Relaxed structures: CuAlTe2

A uniaxial stress strained CuAlTe2 along [1-100]. Positive strain is tensile. Indices refer to the conventional cell of the ordered crystal (R3m). The atoms and the rest of the lattice relaxed, so that the only stress is the imposed one.

CuAlTe2 (R3m), relaxed in r2SCAN-L (VASP):
{"group": "R3m", "cell": {"a": 4.289, "c": 20.829}, "sites": [["Al", "3a", 0, 0, 0.5162], ["Cu", "3a", 0, 0, 0.9981], ["Te", "3a", 0, 0, 0.1277], ["Te", "3a", 0, 0, 0.6378]]}

CuAlTe2 (R3m), relaxed in rev-vdW-DF2 (CP2K):
{"group": "R3m", "cell": {"a": 4.341, "c": 21.019}, "sites": [["Al", "3a", 0, 0, 0.4836], ["Cu", "3a", 0, 0, 0.0028], ["Te", "3a", 0, 0, 0.3615], ["Te", "3a", 0, 0, 0.8723]]}

CuAlTe2 (R3m), +1.5% uniaxial strain along [1-100], relaxed in r2SCAN (our DFT code):
{"group": "Cm", "cell": {"a": 7.531, "b": 4.255, "c": 7.373, "beta": 110.29}, "sites": [["Al", "2a", 0.0157, 0.5, 0.5479], ["Cu", "2a", 0.4968, 0.5, 0.995], ["Te", "2a", 0.1278, 0, 0.382], ["Te", "2a", 0.1396, 0.5, 0.9145]]}

CuAlTe2 (R3m), +1.5% uniaxial strain along [1-100], relaxed in PBEsol (our DFT code):
{"group": "Cm", "cell": {"a": 7.478, "b": 4.219, "c": 7.313, "beta": 110.33}, "sites": [["Al", "2a", 0.4849, 0, 0.4525], ["Cu", "2a", 0.0032, 0, 0.0049], ["Te", "2a", 0.3588, 0, 0.0816], ["Te", "2a", 0.3733, 0.5, 0.6216]]}

CuAlTe2 (R3m), +1.5% uniaxial strain along [1-100], relaxed in r2SCAN-L (VASP):
{"group": "Cm", "cell": {"a": 7.541, "b": 4.258, "c": 7.385, "beta": 110.31}, "sites": [["Al", "2a", 0.0164, 0.5, 0.5483], ["Cu", "2a", 0.4954, 0.5, 0.9934], ["Te", "2a", 0.1289, 0, 0.3837], ["Te", "2a", 0.139, 0.5, 0.9141]]}

CuAlTe2 (R3m), +1.5% uniaxial strain along [1-100], relaxed in HSE06 (our DFT code):
{"group": "Cm", "cell": {"a": 7.555, "b": 4.271, "c": 7.395, "beta": 110.31}, "sites": [["Al", "2a", 0.0165, 0.5, 0.549], ["Cu", "2a", 0.4956, 0.5, 0.9926], ["Te", "2a", 0.1292, 0, 0.3853], ["Te", "2a", 0.1385, 0.5, 0.9125]]}

CuAlTe2 (R3m), +3% uniaxial strain along [1-100], relaxed in r2SCAN (our DFT code):
{"group": "Cm", "cell": {"a": 7.642, "b": 4.229, "c": 7.386, "beta": 110.93}, "sites": [["Al", "2a", 0.0155, 0.5, 0.5474], ["Cu", "2a", 0.4949, 0.5, 0.9942], ["Te", "2a", 0.1285, 0, 0.3827], ["Te", "2a", 0.1409, 0.5, 0.9151]]}

CuAlTe2 (R3m), +3% uniaxial strain along [1-100], relaxed in PBEsol (our DFT code):
{"group": "Cm", "cell": {"a": 7.589, "b": 4.189, "c": 7.326, "beta": 110.99}, "sites": [["Al", "2a", 0.4854, 0, 0.4531], ["Cu", "2a", 0.005, 0, 0.0056], ["Te", "2a", 0.3573, 0, 0.0809], ["Te", "2a", 0.3725, 0.5, 0.621]]}

CuAlTe2 (R3m), +3% uniaxial strain along [1-100], relaxed in r2SCAN-L (VASP):
{"group": "Cm", "cell": {"a": 7.653, "b": 4.232, "c": 7.398, "beta": 110.97}, "sites": [["Al", "2a", 0.4849, 0, 0.4522], ["Cu", "2a", 0.0052, 0, 0.0075], ["Te", "2a", 0.3587, 0, 0.0852], ["Te", "2a", 0.3714, 0.5, 0.6157]]}

CuAlTe2 (R3m), +3% uniaxial strain along [1-100], relaxed in HSE06 (our DFT code):
{"group": "Cm", "cell": {"a": 7.667, "b": 4.247, "c": 7.406, "beta": 110.94}, "sites": [["Al", "2a", 0.0168, 0.5, 0.5486], ["Cu", "2a", 0.4935, 0.5, 0.9917], ["Te", "2a", 0.13, 0, 0.3859], ["Te", "2a", 0.1395, 0.5, 0.9132]]}

CuAlTe2 (R3m), +4.5% uniaxial strain along [1-100], relaxed in r2SCAN (our DFT code):
{"group": "Cm", "cell": {"a": 7.754, "b": 4.204, "c": 7.398, "beta": 111.55}, "sites": [["Al", "2a", 0.0156, 0.5, 0.5469], ["Cu", "2a", 0.4929, 0.5, 0.9934], ["Te", "2a", 0.1294, 0, 0.3833], ["Te", "2a", 0.1419, 0.5, 0.9158]]}

CuAlTe2 (R3m), +4.5% uniaxial strain along [1-100], relaxed in PBEsol (our DFT code):
{"group": "Cm", "cell": {"a": 7.7, "b": 4.161, "c": 7.337, "beta": 111.62}, "sites": [["Al", "2a", 0.0143, 0.5, 0.5463], ["Cu", "2a", 0.493, 0.5, 0.9937], ["Te", "2a", 0.1285, 0, 0.3797], ["Te", "2a", 0.144, 0.5, 0.9198]]}

CuAlTe2 (R3m), +4.5% uniaxial strain along [1-100], relaxed in r2SCAN-L (VASP):
{"group": "Cm", "cell": {"a": 7.765, "b": 4.206, "c": 7.408, "beta": 111.58}, "sites": [["Al", "2a", 0.0151, 0.5, 0.5471], ["Cu", "2a", 0.4928, 0.5, 0.9919], ["Te", "2a", 0.1296, 0, 0.3849], ["Te", "2a", 0.1424, 0.5, 0.9155]]}

CuAlTe2 (R3m), +4.5% uniaxial strain along [1-100], relaxed in HSE06 (our DFT code):
{"group": "Cm", "cell": {"a": 7.779, "b": 4.225, "c": 7.417, "beta": 111.54}, "sites": [["Al", "2a", 0.0171, 0.5, 0.5482], ["Cu", "2a", 0.4914, 0.5, 0.9909], ["Te", "2a", 0.1308, 0, 0.3865], ["Te", "2a", 0.1404, 0.5, 0.9139]]}

CuAlTe2 (R3m), +4.5% uniaxial strain along [1-100], relaxed in rev-vdW-DF2 (CP2K):
{"group": "Cm", "cell": {"a": 7.855, "b": 4.244, "c": 7.487, "beta": 111.58}, "sites": [["Al", "2a", 0.4838, 0, 0.4529], ["Cu", "2a", 0.009, 0, 0.0083], ["Te", "2a", 0.358, 0, 0.0834], ["Te", "2a", 0.3694, 0.5, 0.616]]}

CuAlTe2 (R3m), +4.5% uniaxial strain along [1-100], other dimensions held, relaxed in r2SCAN (our DFT code):
{"group": "Cm", "cell": {"a": 7.753, "b": 4.283, "c": 7.4, "beta": 110.44}, "sites": [["Al", "2a", 0.484, 0, 0.4524], ["Cu", "2a", 0.0068, 0, 0.0078], ["Te", "2a", 0.3595, 0, 0.0848], ["Te", "2a", 0.3699, 0.5, 0.6157]]}

CuAlTe2 (R3m), +4.5% uniaxial strain along [1-100], other dimensions held, relaxed in PBEsol (our DFT code):
{"group": "Cm", "cell": {"a": 7.699, "b": 4.254, "c": 7.336, "beta": 110.48}, "sites": [["Al", "2a", 0.4854, 0, 0.4532], ["Cu", "2a", 0.006, 0, 0.0068], ["Te", "2a", 0.3575, 0, 0.0808], ["Te", "2a", 0.3713, 0.5, 0.6197]]}

CuAlTe2 (R3m), +4.5% uniaxial strain along [1-100], other dimensions held, relaxed in r2SCAN-L (VASP):
{"group": "Cm", "cell": {"a": 7.764, "b": 4.29, "c": 7.41, "beta": 110.44}, "sites": [["Al", "2a", 0.4839, 0, 0.4522], ["Cu", "2a", 0.0076, 0, 0.0094], ["Te", "2a", 0.3596, 0, 0.0851], ["Te", "2a", 0.3691, 0.5, 0.6139]]}

CuAlTe2 (R3m), +4.5% uniaxial strain along [1-100], other dimensions held, relaxed in HSE06 (our DFT code):
{"group": "Cm", "cell": {"a": 7.778, "b": 4.297, "c": 7.421, "beta": 110.45}, "sites": [["Al", "2a", 0.0173, 0.5, 0.549], ["Cu", "2a", 0.4914, 0.5, 0.9889], ["Te", "2a", 0.1319, 0, 0.3882], ["Te", "2a", 0.1392, 0.5, 0.9133]]}
